Relaxed structures: Hf5Co4Ni

The amount of Sc in Hf5Co4Ni was varied, by putting it in place of one Hf atom (site 3 of 3) in cells of 20 and 10 atoms. In each cell the atoms and the lattice relaxed.

Hf5Co4Ni (P4/mmm), spin-polarized, relaxed in MS2 (VASP) (doubtful):
{"group": "P4/mmm", "cell": {"a": 3.149, "c": 15.608}, "sites": [["Co", "2g", 0, 0, 0.1983], ["Co", "2g", 0, 0, 0.3994], ["Hf", "1d", 0.5, 0.5, 0.5], ["Hf", "2h", 0.5, 0.5, 0.0996], ["Hf", "2h", 0.5, 0.5, 0.2994], ["Ni", "1a", 0, 0, 0]]}

Sc substituting for Hf (site 3 of 3) in Hf5Co4Ni (P4/mmm), 10% Sc, spin-polarized, relaxed in PBEsol (VASP):
{"group": "I4/mmm", "cell": {"a": 4.383, "c": 31.301}, "sites": [["Co", "8g", 0, 0.5, 0.0504], ["Co", "8g", 0, 0.5, 0.1484], ["Hf", "2a", 0, 0, 0], ["Hf", "4e", 0, 0, 0.0992], ["Hf", "4e", 0, 0, 0.1988], ["Hf", "4e", 0, 0, 0.3013], ["Hf", "4e", 0, 0, 0.401], ["Ni", "4d", 0, 0.5, 0.25], ["Sc", "2b", 0, 0, 0.5]]}

Sc substituting for Hf (site 3 of 3) in Hf5Co4Ni (P4/mmm), 10% Sc, spin-polarized, relaxed in MS2 (VASP) (doubtful):
{"group": "I4/mmm", "cell": {"a": 4.452, "c": 31.219}, "sites": [["Co", "8g", 0, 0.5, 0.0514], ["Co", "8g", 0, 0.5, 0.1511], ["Hf", "2a", 0, 0, 0], ["Hf", "4e", 0, 0, 0.0999], ["Hf", "4e", 0, 0, 0.2002], ["Hf", "4e", 0, 0, 0.2997], ["Hf", "4e", 0, 0, 0.4], ["Ni", "4d", 0, 0.5, 0.25], ["Sc", "2b", 0, 0, 0.5]]}

Sc substituting for Hf (site 3 of 3) in Hf5Co4Ni (P4/mmm), 20% Sc, spin-polarized, relaxed in PBEsol (VASP) (doubtful):
10
Lattice="3.0971 0 0 0 3.0971 0 0 0 15.6238" pbc="T T T"
Ni 0 0 0
Hf 1.549 1.549 1.601
Co 0 0 3.185
Hf 1.549 1.549 4.735
Co 0 0 6.2
Sc 1.549 1.549 7.812
Co 0 0 9.424
Hf 1.549 1.549 10.889
Co 0 0 12.439
Hf 1.549 1.549 14.023

Sc substituting for Hf (site 3 of 3) in Hf5Co4Ni (P4/mmm), 20% Sc, spin-polarized, relaxed in MS2 (VASP) (doubtful):
10
Lattice="3.1529 0 0 0 3.1529 0 0 0 15.6031" pbc="T T T"
Ni 0 0 0
Hf 1.576 1.576 1.547
Co 0 0 3.069
Hf 1.576 1.576 4.677
Co 0 0 6.135
Sc 1.576 1.576 7.802
Co 0 0 9.468
Hf 1.576 1.576 10.926
Co 0 0 12.534
Hf 1.576 1.576 14.056
